Relaxed structures: ScCrC2

In ScCrC2, one C atom in 16 was replaced by N or O. All runs used one cell of 32 atoms, in which the atoms and the lattice relaxed.

ScCrC2 (P63/mmc), relaxed in PBEsol (VASP):
{"group": "P6_3/mmc", "cell": {"a": 3.221, "c": 8.951}, "sites": [["C", "4f", "1/3", "2/3", 0.6649], ["Cr", "2c", "1/3", "2/3", 0.25], ["Sc", "2a", 0, 0, 0]]}

ScCrC2 (P63/mmc), relaxed in TPSS (VASP):
{"group": "P6_3/mmc", "cell": {"a": 3.251, "c": 8.984}, "sites": [["C", "4f", "1/3", "2/3", 0.6646], ["Cr", "2c", "1/3", "2/3", 0.25], ["Sc", "2a", 0, 0, 0]]}

N substituting for C in ScCrC2 (P63/mmc), 1 in 16, relaxed in PBEsol (VASP):
{"group": "P3m1", "cell": {"a": 6.436, "c": 8.94}, "sites": [["C", "1a", 0, 0, 0.6682], ["C", "1c", "2/3", "1/3", 0.1639], ["C", "1c", "2/3", "1/3", 0.3347], ["C", "3d", 0.1665, 0.3329, 0.1643], ["C", "3d", 0.1667, 0.3334, 0.335], ["C", "3d", 0.5, 0.0001, 0.665], ["C", "3d", 0.5007, 0.0015, 0.8354], ["Cr", "1a", 0, 0, 0.2503], ["Cr", "1c", "2/3", "1/3", 0.7495], ["Cr", "3d", 0.0002, 0.5001, 0.2494], ["Cr", "3d", 0.1677, 0.3353, 0.7506], ["N", "1a", 0, 0, 0.837], ["Sc", "1b", "1/3", "2/3", 0.0002], ["Sc", "1b", "1/3", "2/3", 0.5], ["Sc", "3d", 0.3328, 0.1664, 0.9991], ["Sc", "3d", 0.334, 0.167, 0.5]]}

N substituting for C in ScCrC2 (P63/mmc), 1 in 16, relaxed in TPSS (VASP):
{"group": "P3m1", "cell": {"a": 6.498, "c": 8.971}, "sites": [["C", "1a", 0, 0, 0.6675], ["C", "1c", "2/3", "1/3", 0.1636], ["C", "1c", "2/3", "1/3", 0.335], ["C", "3d", 0.0001, 0.5001, 0.6648], ["C", "3d", 0.1665, 0.333, 0.1641], ["C", "3d", 0.1668, 0.3336, 0.3352], ["C", "3d", 0.5006, 0.0013, 0.8356], ["Cr", "1a", 0, 0, 0.2507], ["Cr", "1c", "2/3", "1/3", 0.7496], ["Cr", "3d", 0.1672, 0.3343, 0.7504], ["Cr", "3d", 0.5001, 0.0002, 0.2492], ["N", "1a", 0, 0, 0.8394], ["Sc", "1b", "1/3", "2/3", 0.0001], ["Sc", "1b", "1/3", "2/3", 0.4998], ["Sc", "3d", 0.3326, 0.1663, 0.999], ["Sc", "3d", 0.3341, 0.1671, 0.4999]]}

O substituting for C in ScCrC2 (P63/mmc), 1 in 16, spin-polarized, relaxed in PBEsol (VASP):
{"group": "P3m1", "cell": {"a": 6.372, "c": 9.114}, "sites": [["C", "1a", 0, 0, 0.626], ["C", "1c", "2/3", "1/3", 0.1646], ["C", "1c", "2/3", "1/3", 0.3307], ["C", "3d", 0.0042, 0.5021, 0.8332], ["C", "3d", 0.0094, 0.5047, 0.6686], ["C", "3d", 0.1662, 0.3324, 0.1631], ["C", "3d", 0.1671, 0.3342, 0.3329], ["Cr", "1a", 0, 0, 0.2536], ["Cr", "1c", "2/3", "1/3", 0.7495], ["Cr", "3d", 0.0024, 0.5012, 0.2498], ["Cr", "3d", 0.1468, 0.2936, 0.748], ["O", "1a", 0, 0, 0.8884], ["Sc", "1b", "1/3", "2/3", 0.504], ["Sc", "1b", "1/3", "2/3", 0.9961], ["Sc", "3d", 0.3376, 0.1688, 0.0016], ["Sc", "3d", 0.3376, 0.1688, 0.4984]]}
